Computed properties of HfSnMo2O10 (P-1)

This crystal was modelled from ZrMoO5 (C2/c) by replacing 50% of the Zr by Hf in an ordered pattern, then replacing Zr by Sn.

Structure relaxed by r2SCAN in our DFT code. Relaxed separately: the hybrid HSE06 (our DFT code) and PBEsol (our DFT code).

Computing times, on virtual CPUs of a shared AMD EPYC server
Method | k-points | One run
r2SCAN (our DFT code) | 5×5×4 | 91 s on 1 CPU
r2SCAN (VASP) | 5×5×4 | not given
PBEsol (our DFT code) | 5×5×4 | 72 s on 1 CPU
r2SCAN+D3(BJ) (our DFT code) | 5×5×4 | 55 s on 1 CPU
HSE06 (our DFT code) | 5×5×4 | 55 s on 4 CPUs
DD-RSH-CAM (VASP) | 3×3×2 | not given
One run is the wall time to compute the 14-atom cell from scratch, at fixed geometry with those k-points, plus any analysis of its bands, orbitals and charges, which differs between methods. One run of DD-RSH-CAM (VASP) leaves out the run for its permittivity.

The crystal is triclinic (P-1). Its primitive cell in POSCAR format:
HfSnMo2O10
1.0
4.0867 -4.0903 -0.0332
4.0664 4.0708 -0.0304
-3.6062 0.0099 6.7334
O Hf Sn Mo
10 1 1 2
Direct
0.0472 0.9513 0.7531
0.9528 0.0487 0.2469
0.7463 0.2534 0.5651
0.2537 0.7466 0.4349
0.7669 0.2803 0.9477
0.2331 0.7197 0.0523
0.6875 0.7167 0.8424
0.3125 0.2833 0.1576
0.2994 0.294 0.6531
0.7006 0.706 0.3469
0 0 0.5
0 0 0
0.6221 0.3898 0.7526
0.3779 0.6102 0.2474

At 0 K, PBEsol finds no imaginary vibration at the zone centre, though the machine-learned potential MACE-MPA-0 finds almost no stiffness against one strain.

Property | r2SCAN | HSE06 | PBEsol
Band gap (eV) | 3.16 | 4.49 | 2.85
Formation energy (eV/atom) | −2.323 | −2.170 | −2.185
Volume per atom (Å³) | 15.93 | 16.90 | 16.61
Mean static permittivity | n/a | n/a | 10.2
Bulk modulus (GPa) | n/a | n/a | 36
Harmonic-mean electron mass (m_e) | 1.846 | n/a | n/a

In r2SCAN the gap is indirect; the valence edge is mainly O p; the conduction edge is mainly Mo d and O p. The hybrid DD-RSH-CAM in the program VASP disagrees on the band gap, giving 5.87 eV.